Relaxed structures: Ta2N

In Ta2N, one Ta atom in 18 was replaced by Cr, Co or Sr. All runs used one cell of 27 atoms, in which the atoms and the lattice relaxed.

Cr substituting for Ta in Ta2N (P-31m), 1 in 18, spin-polarized, relaxed in r2SCAN:
27
Lattice="-2.6434 4.5725 4.9241 -2.6434 -4.5725 4.9241 5.2529 0 4.906" pbc="T T T"
N 0.035 0 0.031
Ta -1.749 -3.06 3.738
Ta 0.885 -1.523 3.706
Ta -1.752 0 3.707
Ta 3.486 0 3.67
Ta 0.885 1.523 3.706
Ta -1.749 3.06 3.738
N -0.013 0 4.932
Ta -0.885 -1.55 6.132
Ta 1.733 0 6.135
Ta -0.885 1.55 6.132
N -0.048 -3.075 7.339
N -0.048 3.075 7.339
N -2.65 -1.537 7.374
N 2.624 -1.539 7.375
N -2.65 1.537 7.374
N 2.624 1.539 7.375
Ta 0.865 -1.518 8.62
Ta -1.772 0 8.599
Ta 0.865 1.518 8.62
N -0.034 0 9.841
Ta 1.734 -3.064 11.045
Ta 1.727 0 11.042
Ta 1.734 3.064 11.045
Ta -0.92 -1.524 11.053
Cr -3.565 0 11.081
Ta -0.92 1.524 11.053

Cr substituting for Ta in Ta2N (P-31m), 1 in 18, spin-polarized, relaxed in PBEsol:
27
Lattice="-2.6351 4.5363 4.9082 -2.6351 -4.5363 4.9082 5.2142 0 4.8783" pbc="T T T"
N 0.063 0 0.058
Ta -1.739 -3.04 3.725
Ta 0.872 -1.496 3.669
Ta -1.756 0 3.696
Ta 3.475 0 3.663
Ta 0.872 1.496 3.669
Ta -1.739 3.04 3.725
N -0.025 0 4.909
Ta -0.89 -1.55 6.097
Ta 1.711 0 6.107
Ta -0.89 1.55 6.097
N -0.061 -3.071 7.304
N -2.639 -1.519 7.348
N 2.592 -1.528 7.338
N -2.639 1.519 7.348
N 2.592 1.528 7.338
N -0.061 3.071 7.304
Ta 0.84 -1.513 8.577
Ta -1.777 0 8.575
Ta 0.84 1.513 8.577
N -0.048 0 9.799
Ta 1.717 -3.047 11.01
Ta -0.938 -1.502 11.013
Ta 1.698 0 10.998
Ta -0.938 1.502 11.013
Ta 1.717 3.047 11.01
Cr -3.579 0 11.064

Cr substituting for Ta in Ta2N (P-31m), 1 in 18, spin-polarized, relaxed in HSE06:
27
Lattice="-2.6348 4.5682 4.9157 -2.6348 -4.5682 4.9157 5.2426 0 4.9012" pbc="T T T"
N 0.019 0 0.018
Ta -1.741 -3.057 3.732
Ta 0.887 -1.527 3.708
Ta -1.742 0 3.696
Ta 3.481 0 3.662
Ta 0.887 1.527 3.708
Ta -1.741 3.057 3.732
N -0.01 0 4.922
Ta -0.881 -1.535 6.132
Ta 1.731 0 6.133
Ta -0.881 1.535 6.132
N -0.044 -3.07 7.329
N -0.044 3.07 7.329
N -2.644 -1.538 7.363
N 2.624 -1.539 7.366
N -2.644 1.538 7.363
N 2.624 1.539 7.366
Ta 0.868 -1.515 8.603
Ta -1.761 0 8.575
Ta 0.868 1.515 8.603
N -0.031 0 9.824
Ta 1.732 -3.058 11.026
Ta -0.911 -1.531 11.034
Ta 1.724 0 11.027
Ta -0.911 1.531 11.034
Ta 1.732 3.058 11.026
Cr -3.543 0 11.079

Co substituting for Ta in Ta2N (P-31m), 1 in 18, spin-polarized, relaxed in r2SCAN:
27
Lattice="-2.6395 4.5875 4.922 -2.6395 -4.5875 4.922 5.2378 0 4.8999" pbc="T T T"
Ta 3.468 0 3.624
Ta -1.73 -3.08 3.741
Ta 0.899 -1.532 3.709
Ta -1.73 0 3.698
Ta 0.899 1.532 3.709
Ta -1.73 3.08 3.741
N -0.012 0 4.936
N 5.219 0 4.888
Ta -0.89 -1.562 6.121
Ta 1.721 0 6.144
Ta -0.89 1.562 6.121
N -0.038 -3.034 7.364
N -2.644 -1.555 7.363
N 2.621 -1.549 7.371
N 2.621 1.549 7.371
N -2.644 1.555 7.363
N -0.038 3.034 7.364
Ta 0.876 -1.521 8.636
Ta -1.746 0 8.57
Ta 0.876 1.521 8.636
N -0.05 0 9.855
Ta 1.725 -3.082 11.022
Co -3.617 0 11.031
Ta 1.706 0 11.046
Ta 1.725 3.082 11.022
Ta -0.945 -1.529 11.063
Ta -0.945 1.529 11.063

Co substituting for Ta in Ta2N (P-31m), 1 in 18, spin-polarized, relaxed in PBEsol:
27
Lattice="-2.6196 4.5452 4.9064 -2.6196 -4.5452 4.9064 5.2119 0 4.8917" pbc="T T T"
Ta 3.444 0 3.645
Ta -1.727 -3.05 3.726
Ta 0.892 -1.507 3.683
Ta -1.724 0 3.685
Ta 0.892 1.507 3.683
Ta -1.727 3.05 3.726
N -0.012 0 4.924
Ta -0.875 -1.565 6.097
Ta 1.718 0 6.122
Ta -0.875 1.565 6.097
N -0.044 -3.052 7.322
N -2.619 -1.533 7.343
N -2.619 1.533 7.343
N -0.044 3.052 7.322
N 2.609 -1.533 7.351
N 2.609 1.533 7.351
Ta 0.872 -1.506 8.606
Ta -1.744 0 8.555
Ta 0.872 1.506 8.606
N -0.043 0 9.823
N -5.193 0 9.851
Ta 1.737 -3.056 11.01
Ta -0.923 -1.513 11.036
Co -3.6 0 11.007
Ta 1.714 0 11.013
Ta -0.923 1.513 11.036
Ta 1.737 3.056 11.01

Co substituting for Ta in Ta2N (P-31m), 1 in 18, spin-polarized, relaxed in HSE06:
27
Lattice="-2.6369 4.5965 4.9115 -2.6369 -4.5965 4.9115 5.2191 0 4.8822" pbc="T T T"
Ta 3.464 0 3.59
Ta -1.732 -3.081 3.728
Ta 0.897 -1.541 3.709
Ta -1.727 0 3.686
Ta 0.897 1.541 3.709
Ta -1.732 3.081 3.728
N 5.176 0 4.846
N -0.012 0 4.92
Ta -0.902 -1.556 6.109
Ta 1.702 0 6.139
Ta -0.902 1.556 6.109
N -2.646 -1.565 7.349
N 2.609 -1.552 7.35
N -2.646 1.565 7.349
N 2.609 1.552 7.35
N -0.046 -3.017 7.354
N -0.046 3.017 7.354
Ta -1.743 0 8.544
Ta 0.869 -1.526 8.62
Ta 0.869 1.526 8.62
N -0.058 0 9.833
Ta 1.701 -3.083 10.98
Ta -0.956 -1.538 11.035
Co -3.564 0 10.995
Ta 1.682 0 11.029
Ta -0.956 1.538 11.035
Ta 1.701 3.083 10.98

Sr substituting for Ta in Ta2N (P-31m), 1 in 18, relaxed in r2SCAN:
27
Lattice="-2.6235 4.6405 4.9493 -2.6235 -4.6405 4.9493 5.3672 0 5.0134" pbc="T T T"
Ta -1.777 -3.094 3.682
Ta -1.688 0 3.719
Ta 3.532 0 3.705
Ta -1.777 3.094 3.682
Ta 0.921 -1.625 3.834
Ta 0.921 1.625 3.834
N 5.218 0 4.884
N 0.061 0 4.984
Ta 1.842 0 6.233
Ta -0.813 -1.485 6.251
Ta -0.813 1.485 6.251
N -2.625 -1.571 7.408
N -2.625 1.571 7.408
N 0.09 -2.969 7.545
N 2.746 -1.533 7.488
N 2.746 1.533 7.488
N 0.09 2.969 7.545
Ta -1.651 0 8.604
Ta 0.993 -1.517 8.748
Ta 0.993 1.517 8.748
N 0.066 0 9.965
Ta 1.827 -3.061 11.111
Sr -3.48 0 11.108
Ta 1.827 3.061 11.111
Ta -0.781 -1.577 11.174
Ta 1.868 0 11.184
Ta -0.781 1.577 11.174

Sr substituting for Ta in Ta2N (P-31m), 1 in 18, relaxed in PBEsol:
27
Lattice="-2.608 4.6076 4.929 -2.608 -4.6076 4.929 5.3433 0 4.9969" pbc="T T T"
Ta -1.77 -3.073 3.663
Ta -1.683 0 3.701
Ta 3.511 0 3.7
Ta -1.77 3.073 3.663
Ta 0.917 -1.61 3.806
Ta 0.917 1.61 3.806
N 5.199 0 4.876
N 0.065 0 4.955
Ta -0.804 -1.477 6.225
Ta 1.835 0 6.207
Ta -0.804 1.477 6.225
N -2.605 -1.555 7.383
N -2.605 1.555 7.383
N 0.095 -2.955 7.512
N 2.732 -1.518 7.46
N 2.732 1.518 7.46
N 0.095 2.955 7.512
Ta -1.641 0 8.576
Ta 0.991 -1.505 8.715
Ta 0.991 1.505 8.715
N 0.068 0 9.931
Ta 1.829 -3.042 11.081
Ta -0.77 -1.569 11.136
Sr -3.448 0 11.056
Ta 1.863 0 11.147
Ta -0.77 1.569 11.136
Ta 1.829 3.042 11.081

Sr substituting for Ta in Ta2N (P-31m), 1 in 18, relaxed in HSE06:
27
Lattice="-2.6179 4.6339 4.9377 -2.6179 -4.6339 4.9377 5.3466 0 4.9968" pbc="T T T"
Ta -1.77 -3.089 3.676
Ta -1.685 0 3.708
Ta 3.522 0 3.688
Ta -1.77 3.089 3.676
Ta 0.918 -1.621 3.822
Ta 0.918 1.621 3.822
N 5.201 0 4.87
N 0.057 0 4.974
Ta -0.816 -1.483 6.238
Ta 1.832 0 6.221
Ta -0.816 1.483 6.238
N -2.622 -1.569 7.39
N -2.622 1.569 7.39
N 0.085 -2.967 7.522
N 2.734 -1.535 7.466
N 2.734 1.535 7.466
N 0.085 2.967 7.522
Ta -1.653 0 8.576
Ta 0.985 -1.517 8.721
Ta 0.985 1.517 8.721
N 0.056 0 9.936
Ta 1.815 -3.057 11.082
Ta -0.789 -1.576 11.144
Sr -3.476 0 11.085
Ta -0.789 1.576 11.144
Ta 1.815 3.057 11.082
Ta 1.852 0 11.153
